Computed properties of Cu3SSe2 (Cmcm)

The starting structure is that of CuSe (Cmcm), with 1/3 of the Se replaced by S in one ordered arrangement.

How was it computed?
PBE: plane-wave DFT, gave the structure
MACE-MPA-0: machine-learned potential, relaxed for itself
r2SCAN: meta-GGA DFT, relaxed for itself

Computing times, on virtual CPUs of a shared Intel Xeon (Granite Rapids) server
Method | k-points | One run
PBE | 9×9×2 | 1.9 min on 2 CPUs
r2SCAN | 9×9×2 | 1.8 min on 2 CPUs
HSE06 | 5×5×1 | 99 s on 6 CPUs
MACE-MPA-0 | n/a | under 1 s on 1 CPU
One run is the wall time to compute the 12-atom cell from scratch, at fixed geometry with those k-points, plus any analysis of its bands, orbitals and charges, which differs between methods.

The density of states is a broadened average over interpolated bands, and can be 20% or more from the value at the Fermi level itself. The formation energy's elemental references include the S8 molecule.

Where are the atoms?
The crystal is orthorhombic (Cmcm). Its primitive cell in POSCAR format:
Cu3SSe2
1.0
1.9295 -3.4613 0
1.9295 3.4613 0
0 0 17.091
S Cu Se
2 6 4
Direct
0.7423 0.2577 0.75
0.2577 0.7423 0.25
0.3437 0.6563 0.1183
0.6563 0.3437 0.8817
0.6563 0.3437 0.6183
0.3437 0.6563 0.3817
0.4165 0.5835 0.75
0.5835 0.4165 0.25
0.9879 0.0121 0.5707
0.0121 0.9879 0.0707
0.9879 0.0121 0.9293
0.0121 0.9879 0.4293

What is known of its stability?
At 0 K, PBE finds no imaginary vibration at the zone centre.

What does the calculation predict?
Property | Method and value
Formation energy (eV/atom) | PBE gives −0.176, MACE-MPA-0 gives −0.182, r2SCAN gives −0.247
Volume per atom (Å³) | PBE gives 19.02, MACE-MPA-0 gives 19.11, r2SCAN gives 18.49
Bulk modulus (GPa) | PBE gives 71, MACE-MPA-0 gives 68
Density of states within 0.4 eV of E_F (states/eV per atom) | PBE gives 0.36, r2SCAN gives 0.33
Shear modulus (GPa) | PBE gives 22, MACE-MPA-0 gives 22

It has no band gap in PBE, and the states at the Fermi level are mainly Cu d and Se p.